Crystal record: Eu2Rh3Zn2Al7 (Cmcm)

The starting structure is that of Tb2Rh3Al9 (Cmcm), with Tb replaced by Eu, and the Al on one of its sites replaced by Zn.

Method
VASP relaxed the atoms and the lattice in PBE+U, with PBE PAW potentials (Al, Zn, Rh_pv, Eu), a 520 eV cutoff, Gaussian smearing of 0.1 eV, U = 6 eV on Eu f and 4×4×3 k-points along the computed cell's own vectors. The spins are collinear and spin–orbit coupling is left out, so no moment has an orbital part. An atom's moment is the part within a sphere round it, so the atoms' moments needn't add up to the cell's. In a test, a search of spin orders like the one below ended with antiparallel spins for three in four known antiferromagnets, and with parallel ones for seven in eight ferromagnets.

Computing times, on virtual CPUs of a shared server
Method | k-points | Work | Runs | Total CPU time
PBE+U (VASP) | 4×4×3 | 1 cell of 28 atoms, relaxed | 5 | 42 h
A total includes any relaxation, mostly from another method's geometry, and further runs for band edges, spin states, other properties or references, whose cells and meshes can differ.

The PBE+U formation energy is against the pure elements, each relaxed by the same method, and has no fitted corrections. In a test on known compounds, such values lay typically 0.05 eV per atom from measured enthalpies, and over 0.18 in one case of ten. It doesn't show whether the crystal is stable against other compounds.

Structure
The crystal is orthorhombic (Cmcm). Its 28-atom cell in POSCAR format:
Eu2Rh3Zn2Al7
1.0
6.5066 -3.7758 0
6.5066 3.7758 0
0 0 10.1164
Al Zn Rh Eu
14 4 6 4
Direct
0.8725 0.1275 0.25
0.1275 0.8725 0.75
0.6653 0.0109 0.065
0.3347 0.9891 0.935
0.3347 0.9891 0.565
0.9891 0.3347 0.435
0.6653 0.0109 0.435
0.0109 0.6653 0.565
0.0109 0.6653 0.935
0.9891 0.3347 0.065
0.6562 0.3438 0.5591
0.3438 0.6562 0.4409
0.3438 0.6562 0.0591
0.6562 0.3438 0.9409
0.457 0.3344 0.25
0.543 0.6656 0.75
0.6656 0.543 0.25
0.3344 0.457 0.75
0.6739 0.6739 0
0.3261 0.3261 0
0.3261 0.3261 0.5
0.6739 0.6739 0.5
0 0 0
0 0 0.5
0.3356 0.9976 0.25
0.6644 0.0024 0.75
0.0024 0.6644 0.25
0.9976 0.3356 0.75

Spin moments in μB, in the same order of atoms:
PBE+U: 0.00 0.00 0.00 0.00 0.00 0.00 0.00 0.00 0.00 0.00 0.00 0.00 0.00 0.00 0.01 0.01 0.01 0.01 −0.03 −0.03 −0.03 −0.03 −0.02 −0.02 6.70 6.70 6.70 6.70

Results
Net spin moment of the 28-atom cell: PBE+U gives 28.45 μB
Formation energy: PBE+U gives −0.595 eV/atom
Volume: PBE+U gives 17.75 Å³ per atom

In PBE+U the state given has parallel spins, and no gap or one of under 0.1 eV. Its spins started with sizes of 7 μB on Eu. The crystal was first relaxed from a start with parallel spins, and two other patterns of signs were then tried at that geometry. The first state is the one given. The nearest other had antiparallel spins that cancel, and lay within 1 meV per atom of Eu of it, above or below. So small a difference leaves the true order open. The relaxation kept the symmetry of the atoms and their starting spins. Any distortions of under 0.02 Å were then averaged out.